Relaxed structures: HfRhAs

In HfRhAs, one As atom in 8 was replaced by Si, P or Ga. All runs used one cell of 24 atoms, in which the atoms and the lattice relaxed.

HfRhAs (Pnma), relaxed in PBEsol:
{"group": "Pnma", "cell": {"a": 6.518, "b": 3.886, "c": 7.523}, "sites": [["As", "4c", 0.2457, 0.75, 0.3781], ["Hf", "4c", 0.0294, 0.25, 0.1841], ["Rh", "4c", 0.1422, 0.25, 0.5635]]}

HfRhAs (Pnma), relaxed in HSE06:
{"group": "Pnma", "cell": {"a": 6.573, "b": 3.895, "c": 7.527}, "sites": [["As", "4c", 0.2467, 0.75, 0.3795], ["Hf", "4c", 0.0288, 0.25, 0.1857], ["Rh", "4c", 0.1422, 0.25, 0.5648]]}

Si substituting for As in HfRhAs (Pnma), 1 in 8, relaxed in r2SCAN:
24
Lattice="-6.5605 3.8954 0.0161 6.5605 3.8954 -0.0161 0.0187 -3.8954 -7.5655" pbc="T T T"
Rh 4.259 0.974 -7.079
Rh -2.281 0.974 -6.986
As -4.9 0.974 -6.64
As 1.719 0.974 -6.64
Hf -0.19 -0.953 -6.168
Hf -0.19 2.901 -6.168
Hf -3.445 2.858 -5.153
Hf 3.115 2.986 -5.169
Si -1.533 0.974 -4.658
As 4.943 0.974 -4.71
Rh 0.926 0.974 -4.279
Rh 0.928 4.869 -4.271
Rh -0.96 -0.953 -3.344
Rh -0.96 2.9 -3.344
As -4.958 2.922 -2.855
As 1.603 2.921 -2.871
Hf -3.079 0.974 -2.402
Hf 3.485 0.974 -2.389
Hf 0.187 0.974 -1.42
Hf 0.207 4.869 -1.381
As 4.893 2.912 -0.95
As -1.668 2.931 -0.934
Rh -4.22 2.939 -0.479
Rh 2.341 2.905 -0.495

Si substituting for As in HfRhAs (Pnma), 1 in 8, relaxed in PBEsol:
24
Lattice="-6.5078 3.8808 0.0155 6.5078 3.8808 -0.0155 0.018 -3.8808 -7.5182" pbc="T T T"
Rh -2.273 0.97 -6.964
Rh 4.217 0.97 -7.047
As -4.845 0.97 -6.594
As 1.706 0.97 -6.597
Hf -0.18 -0.955 -6.137
Hf -0.18 2.896 -6.137
Hf -3.418 2.86 -5.118
Hf 3.09 2.962 -5.134
As 4.915 0.97 -4.685
Si -1.521 0.97 -4.64
Rh 0.923 0.97 -4.243
Rh 0.922 4.851 -4.235
Rh -0.946 -0.951 -3.323
Rh -0.946 2.892 -3.323
As -4.925 2.912 -2.833
As 1.582 2.909 -2.848
Hf -3.058 0.97 -2.388
Hf 3.453 0.97 -2.38
Hf 0.182 0.97 -1.401
Hf 0.198 4.851 -1.369
As -1.663 2.92 -0.928
As 4.845 2.901 -0.944
Rh -4.184 2.924 -0.467
Rh 2.324 2.898 -0.482

Si substituting for As in HfRhAs (Pnma), 1 in 8, relaxed in HSE06:
24
Lattice="-6.5581 3.8897 0.0162 6.5581 3.8897 -0.0162 0.0189 -3.8897 -7.5261" pbc="T T T"
Rh -2.283 0.972 -6.958
Rh 4.257 0.972 -7.041
As -4.889 0.972 -6.609
As 1.72 0.972 -6.609
Hf -0.179 -0.956 -6.132
Hf -0.179 2.901 -6.132
Hf -3.439 2.859 -5.133
Hf 3.119 2.975 -5.149
As 4.949 0.972 -4.679
Si -1.531 0.972 -4.629
Rh 0.926 0.972 -4.249
Rh 0.929 4.862 -4.245
Rh -0.956 -0.955 -3.326
Rh -0.956 2.9 -3.326
As 1.597 2.917 -2.863
As -4.961 2.918 -2.847
Hf -3.087 0.972 -2.383
Hf 3.476 0.972 -2.373
Hf 0.18 0.972 -1.413
Hf 0.199 4.862 -1.378
As -1.671 2.927 -0.924
As 4.887 2.908 -0.94
Rh -4.22 2.933 -0.48
Rh 2.338 2.902 -0.497

P substituting for As in HfRhAs (Pnma), 1 in 8, relaxed in r2SCAN:
24
Lattice="-6.5633 3.8833 0.0093 6.5633 3.8833 -0.0093 0.0108 -3.8833 -7.547" pbc="T T T"
Rh 4.237 0.971 -7.063
Rh -2.299 0.971 -6.965
As -4.923 0.971 -6.62
As 1.7 0.971 -6.631
Hf -0.201 -0.935 -6.143
Hf -0.201 2.877 -6.143
Hf 3.115 2.959 -5.157
Hf -3.448 2.866 -5.147
P -1.602 0.971 -4.668
As 4.942 0.971 -4.696
Rh 0.901 0.971 -4.284
Rh 0.924 4.854 -4.251
Rh -0.958 -0.919 -3.337
Rh -0.958 2.861 -3.337
As 1.621 2.907 -2.857
As -4.943 2.918 -2.847
Hf -3.066 0.971 -2.41
Hf 3.484 0.971 -2.383
Hf 0.197 0.971 -1.403
Hf 0.203 4.854 -1.393
As -1.66 2.92 -0.931
As 4.903 2.904 -0.94
Rh -4.201 2.929 -0.474
Rh 2.362 2.896 -0.483

P substituting for As in HfRhAs (Pnma), 1 in 8, relaxed in PBEsol:
24
Lattice="-6.5048 3.869 0.0093 6.5048 3.869 -0.0093 0.0109 -3.869 -7.5037" pbc="T T T"
Rh 4.198 0.967 -7.03
Rh -2.284 0.967 -6.941
As -4.866 0.967 -6.579
As 1.693 0.967 -6.589
Hf -0.194 -0.935 -6.116
Hf -0.194 2.869 -6.116
Hf -3.414 2.857 -5.112
Hf 3.091 2.947 -5.122
As 4.908 0.967 -4.673
P -1.574 0.967 -4.648
Rh 0.894 0.967 -4.25
Rh 0.916 4.836 -4.221
Rh -0.946 -0.919 -3.32
Rh -0.946 2.853 -3.32
As -4.909 2.907 -2.828
As 1.596 2.896 -2.837
Hf -3.043 0.967 -2.402
Hf 3.449 0.967 -2.375
Hf 0.19 0.967 -1.387
Hf 0.196 4.836 -1.38
As -1.656 2.909 -0.927
As 4.849 2.894 -0.936
Rh -4.166 2.916 -0.463
Rh 2.339 2.888 -0.473

P substituting for As in HfRhAs (Pnma), 1 in 8, relaxed in HSE06:
24
Lattice="-6.5605 3.8776 0.0087 6.5605 3.8776 -0.0087 0.0102 -3.8776 -7.5059" pbc="T T T"
Rh 4.232 0.969 -7.024
Rh -2.301 0.969 -6.935
As -4.916 0.969 -6.589
As 1.7 0.969 -6.601
Hf -0.193 -0.934 -6.105
Hf -0.193 2.873 -6.105
Hf -3.44 2.865 -5.127
Hf 3.121 2.951 -5.135
As 4.946 0.969 -4.665
P -1.602 0.969 -4.639
Rh 0.904 0.969 -4.257
Rh 0.925 4.847 -4.228
Rh -0.955 -0.919 -3.314
Rh -0.955 2.858 -3.314
As -4.943 2.913 -2.839
As 1.617 2.903 -2.848
Hf -3.073 0.969 -2.391
Hf 3.474 0.969 -2.365
Hf 0.189 0.969 -1.398
Hf 0.194 4.847 -1.393
As -1.663 2.916 -0.918
As 4.897 2.901 -0.927
Rh -4.201 2.923 -0.473
Rh 2.36 2.893 -0.482

Ga substituting for As in HfRhAs (Pnma), 1 in 8, relaxed in r2SCAN:
24
Lattice="-6.5536 3.911 0.0074 6.5536 3.911 -0.0074 0.0086 -3.911 -7.5907" pbc="T T T"
Rh -2.326 0.978 -7.091
Rh 4.238 0.978 -7.097
As -4.883 0.978 -6.678
As 1.683 0.978 -6.659
Hf -0.195 -0.978 -6.188
Hf -0.195 2.933 -6.188
Hf -3.463 2.905 -5.195
Hf 3.091 2.962 -5.202
Ga -1.545 0.978 -4.693
As 4.945 0.978 -4.716
Rh 0.979 0.978 -4.273
Rh 0.965 4.889 -4.3
Rh -0.952 -1 -3.313
Rh -0.952 2.956 -3.313
As -4.959 2.932 -2.874
As 1.594 2.935 -2.882
Hf -3.081 0.978 -2.38
Hf 3.487 0.978 -2.388
Hf 0.185 0.978 -1.421
Hf 0.197 4.889 -1.386
As -1.67 2.938 -0.923
As 4.883 2.929 -0.93
Rh -4.239 2.935 -0.494
Rh 2.314 2.931 -0.502

Ga substituting for As in HfRhAs (Pnma), 1 in 8, relaxed in PBEsol:
24
Lattice="-6.5036 3.8975 0.0057 6.5036 3.8975 -0.0057 0.0066 -3.8975 -7.5391" pbc="T T T"
Rh -2.316 0.974 -7.063
Rh 4.196 0.974 -7.062
As -4.836 0.974 -6.626
As 1.67 0.974 -6.612
Hf -0.186 -0.978 -6.151
Hf -0.186 2.926 -6.151
Hf -3.435 2.905 -5.157
Hf 3.069 2.941 -5.163
Ga -1.537 0.974 -4.675
As 4.916 0.974 -4.688
Rh 0.953 4.872 -4.256
Rh 0.968 0.974 -4.234
Rh -0.941 -0.995 -3.297
Rh -0.941 2.944 -3.297
As -4.927 2.921 -2.851
As 1.577 2.925 -2.857
Hf -3.061 0.974 -2.368
Hf 3.454 0.974 -2.378
Hf 0.18 0.974 -1.402
Hf 0.189 4.872 -1.375
As -1.665 2.927 -0.918
As 4.839 2.92 -0.924
Rh -4.202 2.923 -0.48
Rh 2.302 2.923 -0.486

Ga substituting for As in HfRhAs (Pnma), 1 in 8, relaxed in HSE06:
24
Lattice="-6.5525 3.9078 0.006 6.5525 3.9078 -0.006 0.007 -3.9078 -7.5516" pbc="T T T"
Rh -2.338 0.977 -7.059
Rh 4.233 0.977 -7.057
As -4.872 0.977 -6.645
As 1.673 0.977 -6.638
Hf -0.186 -0.989 -6.155
Hf -0.185 2.943 -6.155
Hf -3.461 2.922 -5.18
Hf 3.092 2.94 -5.186
Ga -1.534 0.977 -4.671
As 4.954 0.977 -4.679
Rh 0.977 0.977 -4.256
Rh 0.983 4.885 -4.268
Rh -0.952 -1.001 -3.297
Rh -0.952 2.955 -3.297
As -4.965 2.935 -2.867
As 1.588 2.926 -2.873
Hf 3.48 0.977 -2.369
Hf -3.093 0.977 -2.346
Hf 0.178 0.977 -1.413
Hf 0.183 4.885 -1.386
As -1.673 2.937 -0.912
As 4.88 2.925 -0.918
Rh -4.239 2.932 -0.495
Rh 2.314 2.93 -0.501
